Computed properties of Y4STe5 (C2/m)

This crystal was derived from Sc4STe5 (C2/m) by replacing Sc by Y.

Method
The geometry is from PBEsol (420 eV cutoff) under symmetry constraints. Values from the machine-learned potential MACE-MPA-0 and r2SCAN follow a separate relaxation.

Computing times, on virtual CPUs of a shared AMD EPYC server
Method | k-points | One run
PBEsol | 9×5×9 | 3.1 min on 2 CPUs
r2SCAN | 9×5×9 | 90 s on 2 CPUs
HSE06 | 9×5×9 | 1.9 min on 16 CPUs
MACE-MPA-0 | n/a | under 1 s on 1 CPU
One run is the wall time to compute the 10-atom cell from scratch, at fixed geometry with those k-points, plus any analysis of its bands, orbitals and charges, which differs between methods.

The formation energy's elemental references include the S8 molecule. The density of states is a broadened average over interpolated bands, and can be 20% or more from the value at the Fermi level itself.

Structure
The crystal is monoclinic (C2/m). Its primitive cell in JSON:
{"lattice_angstrom": [[0.0, 4.1585, 0.0], [-1.8822, 0.0, 8.17], [9.1572, -2.0793, -0.0654]], "species": ["S", "Y", "Y", "Y", "Y", "Te", "Te", "Te", "Te", "Te"], "fractional": [[0.0, 0.5, 0.0], [0.1645, 0.5873, 0.3289], [0.8355, 0.4127, 0.6711], [0.4978, 0.2573, 0.9957], [0.5022, 0.7427, 0.0043], [0.0, 0.0, 0.0], [0.3347, 0.6776, 0.6693], [0.6653, 0.3224, 0.3307], [0.3333, 0.159, 0.6667], [0.6667, 0.841, 0.3333]]}

Properties
Formation energy (eV/atom): PBEsol gives −1.442, MACE-MPA-0 gives −1.467, r2SCAN gives −1.711
Volume per atom (Å³): PBEsol gives 31.06, MACE-MPA-0 gives 33.53, r2SCAN gives 33.21
Bulk modulus (GPa): MACE-MPA-0 gives 29
Density of states at E_F (states/eV per atom): PBEsol gives 0.21, r2SCAN gives 0.09

It has no band gap in PBEsol, and the states at the Fermi level are mainly Te p and Y d.

Stability
At 0 K, MACE-MPA-0 finds no imaginary vibration in a supercell of 80 atoms.